Relaxed structures: Al3GaH12

In Al3GaH12, every Al atom was replaced by Sc or In. Each began in the structure of Al3GaH12, and the atoms and the lattice relaxed within its symmetry.

Al3GaH12 (R-3m), relaxed in r2SCAN (VASP):
{"group": "R-3m", "cell": {"a": 6.378, "c": 15.722}, "sites": [["Al", "9e", 0, 0.5, 0], ["Ga", "3b", 0, 0, 0.5], ["H", "18h", 0.0737, 0.5368, 0.1061], ["H", "18h", 0.0748, 0.5374, 0.3555]]}

Al3GaH12 (R-3m), relaxed in PBEsol+D3 (GPAW):
{"group": "R-3m", "cell": {"a": 6.368, "c": 15.77}, "sites": [["Al", "9e", 0, 0.5, 0], ["Ga", "3b", 0, 0, 0.5], ["H", "18h", 0.0662, 0.5331, 0.1069], ["H", "18h", 0.0695, 0.5348, 0.3564]]}

Al3GaH12 (R-3m), relaxed in LDA (CP2K):
{"group": "R-3m", "cell": {"a": 6.314, "c": 15.611}, "sites": [["Al", "9e", 0, 0.5, 0], ["Ga", "3b", 0, 0, 0.5], ["H", "18h", 0.0697, 0.5348, 0.107], ["H", "18h", 0.0706, 0.5353, 0.3563]]}

Sc3GaH12 (R-3m), unstable to distortion according to a learned potential, relaxed in PBEsol (VASP):
{"group": "R-3m", "cell": {"a": 7.268, "c": 16.627}, "sites": [["Ga", "3b", 0, 0, 0.5], ["H", "18h", 0.0828, 0.5414, 0.3605], ["H", "18h", 0.1019, 0.5509, 0.1108], ["Sc", "9e", 0, 0.5, 0]]}

In3GaH12 (R-3m), relaxed in PBEsol (VASP):
{"group": "R-3m", "cell": {"a": 7.181, "c": 16.707}, "sites": [["Ga", "3a", 0, 0, 0], ["H", "18h", 0.0818, 0.5409, 0.8592], ["H", "18h", 0.1015, 0.5508, 0.6086], ["In", "9d", 0, 0.5, 0.5]]}

In3GaH12 (R-3m), relaxed in PBEsol+D3 (GPAW):
{"group": "R-3m", "cell": {"a": 7.13, "c": 16.699}, "sites": [["Ga", "3a", 0, 0, 0], ["H", "18h", 0.0801, 0.54, 0.8591], ["H", "18h", 0.0956, 0.5478, 0.6083], ["In", "9d", 0, 0.5, 0.5]]}

In3GaH12 (R-3m), relaxed in LDA (CP2K):
{"group": "R-3m", "cell": {"a": 7.134, "c": 16.586}, "sites": [["Ga", "3b", 0, 0, 0.5], ["H", "18h", 0.0817, 0.5408, 0.3591], ["H", "18h", 0.1013, 0.5506, 0.1086], ["In", "9e", 0, 0.5, 0]]}
